Relaxed structures: Pb7HgTe8

One point defect at a time was put into Pb7HgTe8: Pb vacancy (site 2 of 4); Pb vacancy (site 4 of 4). The perfect cell has 32 atoms. Its lattice was held, and the atoms relaxed.

A neutral Pb vacancy (site 2 of 4) in Pb7HgTe8 (Pmmm), 32-atom cell, relaxed in r2SCAN:
31
Lattice="-4.5818 6.5197 0 -4.5818 -6.5197 0 4.5818 0 18.2637" pbc="T T T"
Te -4.576 0 0.009
Te -0.006 0 0.009
Pb -4.582 -3.26 0.087
Pb -4.582 3.26 0.087
Te -2.291 -3.268 2.335
Pb -2.291 0 2.304
Te -2.291 3.268 2.335
Pb -4.582 -3.26 4.579
Te -4.568 0 4.594
Te -0.014 0 4.594
Pb -4.582 3.26 4.579
Pb -2.291 0 6.738
Pb -6.873 0 6.843
Te -2.291 -3.257 7.006
Te -2.291 3.257 7.006
Hg -4.582 -3.26 9.107
Te -4.6 0 9.124
Te 0.018 0 9.124
Hg -4.582 3.26 9.107
Te -2.291 -3.26 11.211
Te -2.291 3.26 11.211
Pb -2.291 0 11.385
Pb 2.291 0 11.36
Pb 0 -3.26 13.639
Pb 0 3.26 13.639
Te -4.557 0 13.67
Te -0.025 0 13.67
Te -2.291 -3.258 15.932
Te -2.291 3.258 15.932
Pb -2.291 0 16.031
Pb 2.291 0 16.134

A neutral Pb vacancy (site 2 of 4) in Pb7HgTe8 (Pmmm), 32-atom cell, relaxed in PBEsol:
31
Lattice="-4.5209 6.4294 0 -4.5209 -6.4294 0 4.5209 0 17.9851" pbc="T T T"
Te -9.015 0 0.045
Te -4.548 0 0.045
Pb -4.521 -3.215 0.07
Pb -4.521 3.215 0.07
Te -2.26 -3.239 2.308
Pb -2.26 0 2.266
Te -2.26 3.239 2.308
Pb -4.521 -3.215 4.524
Te -4.542 0 4.486
Te 0.021 0 4.486
Pb -4.521 3.215 4.524
Pb -2.26 0 6.608
Pb -6.781 0 6.739
Te -2.26 -3.21 6.914
Te -2.26 3.21 6.914
Hg -4.521 -3.215 8.961
Te -4.518 0 8.981
Te -0.003 0 8.981
Hg -4.521 3.215 8.961
Te -2.26 -3.215 11.029
Te -2.26 3.215 11.029
Pb -2.26 0 11.226
Pb 2.26 0 11.184
Pb 0 -3.215 13.415
Pb 0 3.215 13.415
Te -4.522 0 13.484
Te 0.001 0 13.484
Te -2.26 -3.215 15.692
Te -2.26 3.215 15.692
Pb -2.26 0 15.771
Pb 2.26 0 15.904

A neutral Pb vacancy (site 4 of 4) in Pb7HgTe8 (Pmmm), 32-atom cell, relaxed in r2SCAN:
31
Lattice="-4.5818 6.5197 0 -4.5818 -6.5197 0 4.5818 0 18.2637" pbc="T T T"
Pb -4.582 -3.26 0.024
Te -9.147 0 0.008
Te -4.599 0 0.008
Pb -4.582 3.26 0.024
Te -2.291 -3.267 2.373
Pb -6.873 0 2.378
Te -2.291 3.267 2.373
Pb -2.291 0 2.482
Te -4.577 0 4.615
Te -0.005 0 4.615
Pb -4.582 -3.26 4.733
Pb -4.582 3.26 4.733
Pb -2.291 0 6.91
Te -2.291 -3.238 7.03
Te -2.291 3.238 7.03
Hg -4.582 -3.26 9.036
Hg -4.582 3.26 9.036
Te -4.61 0 9.086
Te 0.028 0 9.086
Te -2.291 -3.264 11.229
Pb -2.291 0 11.164
Te -2.291 3.264 11.229
Pb 2.291 0 11.31
Pb 0 -3.26 13.583
Pb 0 3.26 13.583
Te -4.59 0 13.662
Te 0.008 0 13.662
Te -2.291 -3.261 15.929
Pb 2.291 0 15.944
Te -2.291 3.261 15.929
Pb -2.291 0 15.989

A neutral Pb vacancy (site 4 of 4) in Pb7HgTe8 (Pmmm), 32-atom cell, relaxed in PBEsol:
31
Lattice="-4.5209 6.4294 0 -4.5209 -6.4294 0 4.5209 0 17.9851" pbc="T T T"
Pb -4.521 -3.215 0.026
Te -4.514 0 0.017
Te -0.007 0 0.017
Pb -4.521 3.215 0.026
Te -2.26 -3.221 2.338
Pb -6.781 0 2.335
Te -2.26 3.221 2.338
Pb -2.26 0 2.458
Te -4.545 0 4.569
Te 0.024 0 4.569
Pb -4.521 -3.215 4.666
Pb -4.521 3.215 4.666
Pb -2.26 0 6.805
Te -2.26 -3.203 6.936
Te -2.26 3.203 6.936
Hg -4.521 -3.215 8.919
Te -4.588 0 8.913
Te 0.067 0 8.913
Hg -4.521 3.215 8.919
Te -2.26 -3.218 11.034
Pb -2.26 0 10.974
Te -2.26 3.218 11.034
Pb 2.26 0 11.161
Pb 0 -3.215 13.371
Te -4.499 0 13.444
Te -0.022 0 13.444
Pb 0 3.215 13.371
Te -2.26 -3.216 15.679
Pb -2.26 0 15.749
Pb 2.26 0 15.689
Te -2.26 3.216 15.679
